Relaxed structures: ScInW2O8

The amount of Mo in ScInW2O8 was varied, by putting it in place of one W atom in cells of 72, 36 and 24 atoms. In each cell the atoms and the lattice relaxed.

ScInW2O8 (P-3m1), relaxed in LDA (GPAW):
{"group": "P-3m1", "cell": {"a": 5.74, "c": 7.025}, "sites": [["In", "1b", 0, 0, 0.5], ["O", "2d", "1/3", "2/3", 0.502], ["O", "6i", 0.1645, 0.329, 0.1766], ["Sc", "1a", 0, 0, 0], ["W", "2d", "1/3", "2/3", 0.257]]}

ScInW2O8 (P-3m1), relaxed in r2SCAN+rVV10 (our DFT code):
{"group": "P-3m1", "cell": {"a": 5.814, "c": 7.181}, "sites": [["In", "1b", 0, 0, 0.5], ["O", "2d", "1/3", "2/3", 0.4964], ["O", "6i", 0.165, 0.3301, 0.1744], ["Sc", "1a", 0, 0, 0], ["W", "2d", "1/3", "2/3", 0.2543]]}

ScInW2O8 (P-3m1), relaxed in CAM-B3LYP+SOC (our DFT code):
{"group": "P-3m1", "cell": {"a": 5.846, "c": 7.64}, "sites": [["In", "1b", 0, 0, 0.5], ["O", "2d", "1/3", "2/3", 0.4621], ["O", "6i", 0.1662, 0.3324, 0.1625], ["Sc", "1a", 0, 0, 0], ["W", "2d", "1/3", "2/3", 0.2361]]}

Mo substituting for W in ScInW2O8 (P-3m1), 8.33% Mo, relaxed in HSE06 (our DFT code):
{"group": "P31m", "cell": {"a": 10.117, "c": 15.137}, "sites": [["In", "3c", 0, 0.3287, 0.7516], ["In", "3c", 0, 0.3333, 0.2506], ["Mo", "1a", 0, 0, 0.8811], ["O", "1a", 0, 0, 0.2666], ["O", "1a", 0, 0, 0.7685], ["O", "2b", "1/3", "2/3", 0.2665], ["O", "2b", "1/3", "2/3", 0.7663], ["O", "3c", 0, 0.1663, 0.9176], ["O", "3c", 0, 0.1674, 0.4178], ["O", "3c", 0, 0.4991, 0.5827], ["O", "3c", 0, 0.4994, 0.0816], ["O", "3c", 0, 0.6661, 0.2332], ["O", "3c", 0, 0.6684, 0.7335], ["O", "6d", 0.1658, 0.4995, 0.4177], ["O", "6d", 0.1659, 0.3333, 0.0821], ["O", "6d", 0.1662, 0.3333, 0.582], ["O", "6d", 0.1663, 0.4987, 0.9174], ["Sc", "3c", 0, 0.333, 0.9999], ["Sc", "3c", 0, 0.3335, 0.5002], ["W", "1a", 0, 0, 0.3808], ["W", "2b", "1/3", "2/3", 0.3806], ["W", "2b", "1/3", "2/3", 0.8804], ["W", "3c", 0, 0.6666, 0.119], ["W", "3c", 0, 0.6666, 0.6193]]}

Mo substituting for W in ScInW2O8 (P-3m1), 8.33% Mo, relaxed in PBEsol (our DFT code):
{"group": "P31m", "cell": {"a": 10.086, "c": 14.524}, "sites": [["In", "3c", 0, 0.3283, 0.7512], ["In", "3c", 0, 0.3339, 0.2503], ["Mo", "1a", 0, 0, 0.8754], ["O", "1a", 0, 0, 0.2551], ["O", "1a", 0, 0, 0.7568], ["O", "2b", "1/3", "2/3", 0.255], ["O", "2b", "1/3", "2/3", 0.7548], ["O", "3c", 0, 0.1679, 0.9138], ["O", "3c", 0, 0.1687, 0.414], ["O", "3c", 0, 0.4975, 0.5866], ["O", "3c", 0, 0.4982, 0.0854], ["O", "3c", 0, 0.666, 0.2448], ["O", "3c", 0, 0.6685, 0.745], ["O", "6d", 0.1645, 0.4982, 0.414], ["O", "6d", 0.1646, 0.3332, 0.0859], ["O", "6d", 0.165, 0.3334, 0.5857], ["O", "6d", 0.1651, 0.4974, 0.9137], ["Sc", "3c", 0, 0.3332, 0.9999], ["Sc", "3c", 0, 0.3335, 0.5002], ["W", "1a", 0, 0, 0.375], ["W", "2b", "1/3", "2/3", 0.3749], ["W", "2b", "1/3", "2/3", 0.8746], ["W", "3c", 0, 0.6664, 0.6251], ["W", "3c", 0, 0.6667, 0.1249]]}

Mo substituting for W in ScInW2O8 (P-3m1), 8.33% Mo, relaxed in r2SCAN (our DFT code):
{"group": "P31m", "cell": {"a": 10.106, "c": 14.633}, "sites": [["In", "3c", 0, 0.6666, 0.7493], ["In", "3c", 0, 0.6702, 0.2484], ["Mo", "1a", 0, 0, 0.1241], ["O", "1a", 0, 0, 0.2417], ["O", "1a", 0, 0, 0.7431], ["O", "2b", "1/3", "2/3", 0.2433], ["O", "2b", "1/3", "2/3", 0.7431], ["O", "3c", 0, 0.3322, 0.2568], ["O", "3c", 0, 0.3337, 0.7571], ["O", "3c", 0, 0.5012, 0.915], ["O", "3c", 0, 0.5016, 0.4142], ["O", "3c", 0, 0.8319, 0.5856], ["O", "3c", 0, 0.8325, 0.0859], ["O", "6d", 0.1652, 0.6665, 0.5856], ["O", "6d", 0.1653, 0.832, 0.9146], ["O", "6d", 0.1655, 0.6674, 0.0859], ["O", "6d", 0.1656, 0.8323, 0.4147], ["Sc", "3c", 0, 0.6666, 0.4998], ["Sc", "3c", 0, 0.6669, 0], ["W", "1a", 0, 0, 0.6243], ["W", "2b", "1/3", "2/3", 0.1246], ["W", "2b", "1/3", "2/3", 0.6244], ["W", "3c", 0, 0.3334, 0.8759], ["W", "3c", 0, 0.3335, 0.3756]]}

Mo substituting for W in ScInW2O8 (P-3m1), 8.33% Mo, relaxed in r2SCAN+rVV10 (our DFT code):
{"group": "P31m", "cell": {"a": 10.069, "c": 14.353}, "sites": [["In", "3c", 0, 0.6663, 0.7498], ["In", "3c", 0, 0.6696, 0.249], ["Mo", "1a", 0, 0, 0.1269], ["O", "1a", 0, 0, 0.2468], ["O", "1a", 0, 0, 0.7483], ["O", "2b", "1/3", "2/3", 0.2485], ["O", "2b", "1/3", "2/3", 0.7483], ["O", "3c", 0, 0.3326, 0.2516], ["O", "3c", 0, 0.3338, 0.7518], ["O", "3c", 0, 0.5016, 0.9131], ["O", "3c", 0, 0.502, 0.4125], ["O", "3c", 0, 0.8317, 0.5873], ["O", "3c", 0, 0.8322, 0.0876], ["O", "6d", 0.165, 0.6665, 0.5873], ["O", "6d", 0.165, 0.8317, 0.9128], ["O", "6d", 0.1653, 0.6673, 0.0875], ["O", "6d", 0.1653, 0.8319, 0.4128], ["Sc", "3c", 0, 0.6667, 0.4999], ["Sc", "3c", 0, 0.6669, 0.0001], ["W", "1a", 0, 0, 0.6272], ["W", "2b", "1/3", "2/3", 0.1274], ["W", "2b", "1/3", "2/3", 0.6272], ["W", "3c", 0, 0.3334, 0.873], ["W", "3c", 0, 0.3336, 0.3728]]}

Mo substituting for W in ScInW2O8 (P-3m1), 8.33% Mo, relaxed in CAM-B3LYP+SOC (our DFT code):
{"group": "P31m", "cell": {"a": 10.123, "c": 15.28}, "sites": [["In", "3c", 0, 0.6665, 0.7495], ["In", "3c", 0, 0.6705, 0.2484], ["Mo", "1a", 0, 0, 0.1177], ["O", "1a", 0, 0, 0.2292], ["O", "1a", 0, 0, 0.731], ["O", "2b", "1/3", "2/3", 0.2312], ["O", "2b", "1/3", "2/3", 0.7311], ["O", "3c", 0, 0.3317, 0.2689], ["O", "3c", 0, 0.334, 0.7692], ["O", "3c", 0, 0.5004, 0.9194], ["O", "3c", 0, 0.5007, 0.4184], ["O", "3c", 0, 0.8328, 0.5813], ["O", "3c", 0, 0.8339, 0.0815], ["O", "6d", 0.166, 0.6664, 0.5814], ["O", "6d", 0.1661, 0.8329, 0.9188], ["O", "6d", 0.1664, 0.8331, 0.419], ["O", "6d", 0.1665, 0.6676, 0.0816], ["Sc", "3c", 0, 0.6665, 0.4998], ["Sc", "3c", 0, 0.667, 0.0001], ["W", "1a", 0, 0, 0.618], ["W", "2b", "1/3", "2/3", 0.1183], ["W", "2b", "1/3", "2/3", 0.6181], ["W", "3c", 0, 0.3334, 0.3819], ["W", "3c", 0, 0.3335, 0.8822]]}

Mo substituting for W in ScInW2O8 (P-3m1), 16.7% Mo, relaxed in HSE06 (our DFT code):
{"group": "R3", "cell": {"a": 10.113, "c": 22.701}, "sites": [["In", "9b", 0.0011, 0.3293, 0.8319], ["Mo", "3a", 0, 0, 0.746], ["O", "3a", 0, 0, 0.1558], ["O", "3a", 0, 0, 0.4892], ["O", "3a", 0, 0, 0.8211], ["O", "9b", 0, 0.4997, 0.6125], ["O", "9b", 0.001, 0.6692, 0.8444], ["O", "9b", 0.0013, 0.1682, 0.3885], ["O", "9b", 0.1658, 0.3334, 0.2783], ["O", "9b", 0.1661, 0.3334, 0.612], ["O", "9b", 0.1663, 0.4985, 0.7218], ["O", "9b", 0.1664, 0.0002, 0.7217], ["Sc", "9b", 0.0005, 0.3336, 0.3333], ["W", "3a", 0, 0, 0.0797], ["W", "3a", 0, 0, 0.4131], ["W", "9b", 0.0001, 0.6667, 0.9206]]}

Mo substituting for W in ScInW2O8 (P-3m1), 16.7% Mo, relaxed in PBEsol (our DFT code):
{"group": "R3", "cell": {"a": 10.083, "c": 21.783}, "sites": [["In", "9b", 0.0014, 0.3285, 0.4989], ["Mo", "3a", 0, 0, 0.4165], ["O", "3a", 0, 0, 0.1636], ["O", "3a", 0, 0, 0.4956], ["O", "3a", 0, 0, 0.8301], ["O", "9b", 0, 0.4986, 0.2766], ["O", "9b", 0.0002, 0.4982, 0.9429], ["O", "9b", 0.0009, 0.6695, 0.5034], ["O", "9b", 0.0014, 0.1695, 0.0576], ["O", "9b", 0.1642, 0.3335, 0.9423], ["O", "9b", 0.165, 0.4973, 0.3909], ["O", "9b", 0.1655, 0.4986, 0.0575], ["Sc", "9b", 0.0004, 0.3334, 0.9999], ["W", "3a", 0, 0, 0.0837], ["W", "3a", 0, 0, 0.7502], ["W", "9b", 0.0002, 0.6668, 0.9167]]}

Mo substituting for W in ScInW2O8 (P-3m1), 16.7% Mo, relaxed in r2SCAN (our DFT code):
{"group": "R3", "cell": {"a": 10.103, "c": 21.946}, "sites": [["In", "9b", 0.0004, 0.3298, 0.8317], ["Mo", "3a", 0, 0, 0.7495], ["O", "3a", 0, 0, 0.1622], ["O", "3a", 0, 0, 0.4956], ["O", "3a", 0, 0, 0.8278], ["O", "9b", 0, 0.499, 0.6102], ["O", "9b", 0.0001, 0.4989, 0.2766], ["O", "9b", 0.0005, 0.6683, 0.838], ["O", "9b", 0.001, 0.1687, 0.3907], ["O", "9b", 0.1651, 0.3334, 0.2762], ["O", "9b", 0.1655, 0.498, 0.724], ["O", "9b", 0.1658, 0.499, 0.3907], ["Sc", "9b", 0.0003, 0.3335, 0.3332], ["W", "3a", 0, 0, 0.0831], ["W", "3a", 0, 0, 0.4165], ["W", "9b", 0, 0.6665, 0.9172]]}

Mo substituting for W in ScInW2O8 (P-3m1), 16.7% Mo, relaxed in r2SCAN+rVV10 (our DFT code):
{"group": "R3", "cell": {"a": 10.067, "c": 21.523}, "sites": [["In", "9b", 0.0004, 0.3304, 0.8325], ["Mo", "3a", 0, 0, 0.7513], ["O", "3a", 0, 0, 0.1658], ["O", "3a", 0, 0, 0.4991], ["O", "3a", 0, 0, 0.8313], ["O", "9b", 0, 0.4986, 0.2753], ["O", "9b", 0.0004, 0.6679, 0.8345], ["O", "9b", 0.0008, 0.1688, 0.3917], ["O", "9b", 0.1646, 0.3334, 0.275], ["O", "9b", 0.1652, 0.4979, 0.7251], ["O", "9b", 0.1653, 0.3333, 0.9422], ["O", "9b", 0.1656, 0.4988, 0.3917], ["Sc", "9b", 0.0002, 0.3335, 0.3333], ["W", "3a", 0, 0, 0.085], ["W", "3a", 0, 0, 0.4183], ["W", "9b", 0.0001, 0.6664, 0.9153]]}

Mo substituting for W in ScInW2O8 (P-3m1), 16.7% Mo, relaxed in CAM-B3LYP+SOC (our DFT code):
{"group": "R3", "cell": {"a": 10.119, "c": 22.918}, "sites": [["In", "9b", 0.0011, 0.3299, 0.4986], ["Mo", "3a", 0, 0, 0.4119], ["O", "3a", 0, 0, 0.1542], ["O", "3a", 0, 0, 0.4862], ["O", "3a", 0, 0, 0.8208], ["O", "9b", 0.0001, 0.4998, 0.2798], ["O", "9b", 0.001, 0.6692, 0.5127], ["O", "9b", 0.0013, 0.168, 0.0545], ["O", "9b", 0.166, 0.3334, 0.9456], ["O", "9b", 0.1663, 0.0002, 0.3877], ["O", "9b", 0.1663, 0.3333, 0.2793], ["O", "9b", 0.1664, 0.4987, 0.3878], ["Sc", "9b", 0.0006, 0.3337, 0], ["W", "3a", 0, 0, 0.0789], ["W", "3a", 0, 0, 0.7455], ["W", "9b", 0.0001, 0.6667, 0.5881]]}

Mo substituting for W in ScInW2O8 (P-3m1), 25% Mo, relaxed in HSE06 (our DFT code):
24
Lattice="5.8365 0 0 -2.9182 5.0545 0 0 0 15.1319" pbc="T T T"
Sc 0 0 0.004
O 0 1.685 1.259
O -1.459 4.212 1.259
O 1.459 4.212 1.259
Mo 0 3.37 1.809
O 0 3.37 3.512
In 0 0 3.713
O 2.918 1.685 4.028
W 2.918 1.685 5.757
O 1.454 0.839 6.322
O 4.382 0.839 6.322
O 2.918 3.376 6.322
Sc 0 0 7.559
O 0 1.676 8.814
O -1.467 4.216 8.814
O 1.467 4.216 8.814
W 0 3.37 9.374
O 0 3.37 11.102
In 0 0 11.326
O 2.918 1.685 11.608
W 2.918 1.685 13.337
O 1.453 0.839 13.9
O 4.383 0.839 13.9
O 2.918 3.377 13.9

Mo substituting for W in ScInW2O8 (P-3m1), 25% Mo, relaxed in PBEsol (our DFT code):
24
Lattice="5.8197 0 0 -2.9099 5.04 0 0 0 14.5184" pbc="T T T"
Sc 0 0 0.004
O 0 1.665 1.262
O -1.468 4.208 1.262
O 1.468 4.208 1.262
Mo 0 3.36 1.819
O 0 3.36 3.54
In 0 0 3.579
O 2.91 1.68 3.698
W 2.91 1.68 5.44
O 1.438 0.83 6.009
O 4.382 0.83 6.009
O 2.91 3.379 6.009
Sc 0 0 7.253
O 0 1.659 8.51
O -1.473 4.211 8.51
O 1.473 4.211 8.51
W 0 3.36 9.077
O 0 3.36 10.819
In 0 0 10.876
O 2.91 1.68 10.968
W 2.91 1.68 12.71
O 1.438 0.83 13.279
O 4.382 0.83 13.279
O 2.91 3.38 13.279

Mo substituting for W in ScInW2O8 (P-3m1), 25% Mo, relaxed in r2SCAN (our DFT code):
24
Lattice="5.8315 0 0 -2.9158 5.0503 0 0 0 14.6298" pbc="T T T"
Sc 0 0 -0.001
O 0 1.672 1.268
O -1.468 4.214 1.268
O 1.468 4.214 1.268
Mo 0 3.367 1.824
O 0 3.367 3.543
In 0 0 3.587
O 2.916 1.683 3.755
W 2.916 1.683 5.494
O 1.448 0.836 6.066
O 4.384 0.836 6.066
O 2.916 3.379 6.066
Sc 0 0 7.305
O 0 1.668 8.571
O -1.472 4.216 8.571
O 1.472 4.216 8.571
W 0 3.367 9.136
In 0 0 10.942
O 0 3.367 10.874
O 2.916 1.683 11.08
W 2.916 1.683 12.819
O 1.447 0.835 13.39
O 4.385 0.835 13.39
O 2.916 3.38 13.39

Mo substituting for W in ScInW2O8 (P-3m1), 25% Mo, relaxed in LDA (GPAW):
24
Lattice="5.7329 0 0 -2.8665 4.9649 0 0 0 14.0392" pbc="T T T"
Sc 0 0 0.009
O 0 1.641 1.251
O -1.445 4.144 1.251
O 1.445 4.144 1.251
Mo 0 3.31 1.804
In 0 0 3.475
O 2.866 1.655 3.488
O 0 3.31 3.501
W 2.866 1.655 5.209
O 1.414 0.816 5.775
O 4.319 0.816 5.775
O 2.866 3.333 5.775
Sc 0 0 7.015
O 0 1.632 8.26
O -1.453 4.149 8.26
O 1.453 4.149 8.26
W 0 3.31 8.827
In 0 0 10.529
O 2.866 1.655 10.521
O 0 3.31 10.548
W 2.866 1.655 12.242
O 1.413 0.816 12.808
O 4.319 0.816 12.808
O 2.866 3.333 12.808

Mo substituting for W in ScInW2O8 (P-3m1), 25% Mo, relaxed in r2SCAN+rVV10 (our DFT code):
24
Lattice="5.811 0 0 -2.9055 5.0324 0 0 0 14.3438" pbc="T T T"
Sc 0 0 0.003
O 0 1.664 1.264
O -1.465 4.201 1.264
O 1.465 4.201 1.264
Mo 0 3.355 1.828
In 0 0 3.543
O 0 3.355 3.548
O 2.905 1.677 3.605
W 2.905 1.677 5.344
O 1.439 0.831 5.919
O 4.372 0.831 5.919
O 2.905 3.371 5.919
Sc 0 0 7.166
O 0 1.66 8.425
O -1.468 4.202 8.425
O 1.468 4.202 8.425
W 0 3.355 8.998
In 0 0 10.749
O 0 3.355 10.737
O 2.905 1.677 10.786
W 2.905 1.677 12.525
O 1.439 0.831 13.099
O 4.372 0.831 13.099
O 2.905 3.371 13.099

Mo substituting for W in ScInW2O8 (P-3m1), 25% Mo, relaxed in CAM-B3LYP+SOC (our DFT code):
24
Lattice="5.8395 0 0 -2.9197 5.0571 0 0 0 15.2781" pbc="T T T"
Sc 0 0 0.004
O 0 1.687 1.256
O -1.458 4.213 1.256
O 1.458 4.213 1.256
Mo 0 3.371 1.807
O 0 3.371 3.509
In 0 0 3.748
O 2.92 1.686 4.105
W 2.92 1.686 5.832
O 1.457 0.841 6.399
O 4.383 0.841 6.399
O 2.92 3.375 6.399
Sc 0 0 7.633
O 0 1.679 8.885
O -1.466 4.218 8.885
O 1.466 4.218 8.885
W 0 3.371 9.446
O 0 3.371 11.172
In 0 0 11.436
O 2.92 1.686 11.757
W 2.92 1.686 13.484
O 1.455 0.84 14.049
O 4.384 0.84 14.049
O 2.92 3.376 14.049
